Computed properties of PbCd3Se2TeS (Fmm2)

PbCd3Se2TeS was built from PbCd3Se2Te2 (Pmm2; itself made from Cd2SeTe by substitution) by replacing 50% of the Te by S in an ordered pattern.

Method
Structure relaxed by HSE06 in the program VASP. Relaxed separately: r2SCAN (VASP) and the machine-learned potential PET-OMat-S.

Computing times, on virtual CPUs of a shared AMD EPYC server
Method | k-points | One run
HSE06 (VASP) | 2×2×2 | not given
r2SCAN (VASP) | 4×4×4 | not given
TASK (GPAW) | 4×4×4 | 37 min on 8 CPUs
HLE17 (VASP) | 4×4×4 | not given
PET-OMat-S | n/a | under 1 s on 1 CPU
One run is the wall time to compute the 16-atom cell from scratch, at fixed geometry with those k-points, plus any analysis of its bands, orbitals and charges, which differs between methods. Semilocal runs correct the energies, forces and stresses of HSE06 (VASP) for a coarse k-mesh, and a single run's time leaves them out.

A machine-learned potential finds that this structure, once disturbed, distorts and gains at least 12 meV per atom. Spin-orbit coupling is left out of the properties listed below, though the crystal holds Pb and Te. The formation energy's elemental references include the S8 molecule. The HSE06 k-mesh is coarse, which can put its gap about 0.1 eV off.

Structure
{"space_group": "Fmm2 (No. 42)", "abc_angstrom": [8.827, 8.92, 25.982], "angles": [90, 90, 90], "sites": [["Se", "8b", 0.25, 0.25, 0.0047], ["Se", "8b", 0.25, 0.25, 0.2378], ["Cd", "8c", 0, 0.2667, 0.4469], ["Cd", "8d", 0.2662, 0, 0.0617], ["Cd", "8c", 0, 0.2662, 0.1795], ["S", "4a", 0, 0, 0.8928], ["Te", "4a", 0, 0, 0.3825], ["S", "4a", 0, 0, 0.621], ["Te", "4a", 0, 0, 0.1213], ["Pb", "8d", 0.2762, 0, 0.3105]]}

Properties
Method | Band gap (eV) | Formation energy (eV/atom) | Volume per atom (Å³) | Harmonic-mean electron mass (m_e)
HSE06 | 1.54 | −0.590 | 31.97 | n/a
r2SCAN | 1.19 | −0.609 | 31.85 | 0.270
PET-OMat-S | n/a | −0.505 | 32.85 | n/a

In HSE06 the gap is indirect. TASK in the program GPAW disagrees on the band gap, giving 2.01 eV. WC in the program GPAW disagrees on the band gap, giving 0.78 eV.

Stability
At 0 K, PET-OMat-S finds it unstable against strain.